Relaxed structures: CeOs2

Films of CeOs2 with (10-10) faces were cut to different thicknesses. Each has the bulk's composition, and bare surfaces. The in-plane lattice was held at the bulk's, and all atoms relaxed.

CeOs2 (P63/mmc), relaxed in r2SCAN:
{"group": "P6_3/mmc", "cell": {"a": 5.301, "c": 8.987}, "sites": [["Ce", "4f", "1/3", "2/3", 0.0703], ["Os", "2a", 0, 0, 0], ["Os", "6h", 0.1702, 0.3405, 0.75]]}

CeOs2 (P63/mmc), relaxed in PBEsol:
{"group": "P6_3/mmc", "cell": {"a": 5.293, "c": 8.815}, "sites": [["Ce", "4f", "1/3", "2/3", 0.0703], ["Os", "2a", 0, 0, 0], ["Os", "6h", 0.1701, 0.3403, 0.75]]}

The (10-10) surface of CeOs2 (P63/mmc), 4.6 Å film, relaxed in r2SCAN:
12
Lattice="5.3011 0 0 0 8.9853 0 0 0 16.1193" pbc="T T F"
Ce 0 0.424 6.375
Ce 0 4.068 6.375
Os 2.651 2.246 6.507
Os 1.184 6.739 7.563
Os 4.117 6.739 7.563
Os 2.651 0 8.06
Os 2.651 4.493 8.06
Os 1.184 2.246 8.556
Os 4.117 2.246 8.556
Os 2.651 6.739 9.612
Ce 0 4.917 9.744
Ce 0 8.561 9.744

The (10-10) surface of CeOs2 (P63/mmc), 4.6 Å film, relaxed in PBEsol:
12
Lattice="5.2926 0 0 0 8.8147 0 0 0 16.1193" pbc="T T F"
Ce 0 0.422 6.402
Ce 0 3.986 6.402
Os 2.646 2.204 6.538
Os 1.203 6.611 7.5
Os 4.089 6.611 7.5
Os 2.646 0 8.06
Os 2.646 4.407 8.06
Os 1.203 2.204 8.619
Os 4.089 2.204 8.619
Os 2.646 6.611 9.581
Ce 0 4.829 9.717
Ce 0 8.393 9.717

The (10-10) surface of CeOs2 (P63/mmc), 9.2 Å film, relaxed in r2SCAN:
24
Lattice="5.3011 0 0 0 8.9853 0 0 0 20.7028" pbc="T T F"
Ce 0 0.433 6.387
Ce 0 4.06 6.387
Os 2.651 2.246 6.564
Os 1.249 6.739 7.426
Os 4.052 6.739 7.426
Os 2.651 0.027 7.877
Os 2.651 4.466 7.877
Os 1.236 2.246 8.685
Os 4.065 2.246 8.685
Ce 0 5.118 9.681
Os 2.651 6.739 9.684
Ce 0 8.36 9.681
Ce 2.651 0.625 11.021
Os 0 2.246 11.019
Ce 2.651 3.867 11.021
Os 1.414 6.739 12.018
Os 3.887 6.739 12.018
Os 0 4.519 12.826
Os 0 8.959 12.826
Os 1.402 2.246 13.277
Os 3.9 2.246 13.277
Os 0 6.739 14.139
Ce 2.651 4.925 14.316
Ce 2.651 8.553 14.316

The (10-10) surface of CeOs2 (P63/mmc), 9.2 Å film, relaxed in PBEsol:
24
Lattice="5.2926 0 0 0 8.8147 0 0 0 20.7028" pbc="T T F"
Ce 0 0.431 6.432
Ce 0 3.976 6.432
Os 2.646 2.204 6.598
Os 1.258 6.611 7.367
Os 4.035 6.611 7.367
Os 2.646 0.006 7.944
Os 2.646 4.401 7.944
Os 1.239 2.204 8.721
Os 4.053 2.204 8.721
Os 2.646 6.611 9.641
Ce 0 5.028 9.669
Ce 0 8.194 9.669
Ce 2.646 0.621 11.034
Ce 2.646 3.786 11.034
Os 0 2.204 11.062
Os 1.407 6.611 11.982
Os 3.886 6.611 11.982
Os 0 4.414 12.759
Os 0 8.808 12.759
Os 1.389 2.204 13.336
Os 3.904 2.204 13.336
Os 0 6.611 14.104
Ce 2.646 4.838 14.271
Ce 2.646 8.384 14.271

The (10-10) surface of CeOs2 (P63/mmc), 13.8 Å film, relaxed in r2SCAN:
36
Lattice="5.3011 0 0 0 8.9853 0 0 0 25.2864" pbc="T T F"
Ce 0 0.448 6.357
Ce 0 4.045 6.357
Os 2.651 2.246 6.538
Os 1.242 6.739 7.447
Os 4.059 6.739 7.447
Os 2.651 0.035 7.855
Os 2.651 4.458 7.855
Os 1.237 2.246 8.675
Os 4.064 2.246 8.675
Ce 0 5.073 9.623
Ce 0 8.405 9.623
Os 2.651 6.739 9.715
Os 0 2.246 11.019
Ce 2.651 0.684 11.079
Ce 2.651 3.809 11.079
Os 1.325 6.739 11.889
Os 3.976 6.739 11.889
Os 0 0 12.643
Os 0 4.493 12.643
Os 1.325 2.246 13.397
Os 3.976 2.246 13.397
Ce 2.651 5.177 14.208
Ce 2.651 8.301 14.208
Os 0 6.739 14.267
Os 2.651 2.246 15.572
Ce 0 0.58 15.663
Ce 0 3.912 15.663
Os 1.237 6.739 16.611
Os 4.064 6.739 16.611
Os 2.651 4.528 17.432
Os 2.651 8.95 17.432
Os 1.242 2.246 17.839
Os 4.059 2.246 17.839
Os 2.651 6.739 18.748
Ce 0 4.94 18.929
Ce 0 8.538 18.929

The (10-10) surface of CeOs2 (P63/mmc), 13.8 Å film, relaxed in PBEsol:
36
Lattice="5.2926 0 0 0 8.8147 0 0 0 25.2864" pbc="T T F"
Ce 0 0.446 6.415
Ce 0 3.961 6.415
Os 2.646 2.204 6.576
Os 1.247 6.611 7.394
Os 4.046 6.611 7.394
Os 2.646 0.013 7.937
Os 2.646 4.395 7.937
Os 1.244 2.204 8.713
Os 4.048 2.204 8.713
Ce 0 4.991 9.635
Ce 0 8.231 9.635
Os 2.646 6.611 9.669
Os 0 2.204 11.044
Ce 2.646 0.661 11.086
Ce 2.646 3.746 11.086
Os 1.338 6.611 11.879
Os 3.955 6.611 11.879
Os 0 0 12.643
Os 0 4.407 12.643
Os 1.338 2.204 13.407
Os 3.955 2.204 13.407
Ce 2.646 5.068 14.201
Os 0 6.611 14.242
Ce 2.646 8.154 14.201
Os 2.646 2.204 15.618
Ce 0 0.583 15.651
Ce 0 3.824 15.651
Os 1.244 6.611 16.573
Os 4.048 6.611 16.573
Os 2.646 4.42 17.349
Os 2.646 8.802 17.349
Os 1.247 2.204 17.892
Os 4.046 2.204 17.892
Os 2.646 6.611 18.71
Ce 0 4.854 18.872
Ce 0 8.368 18.872
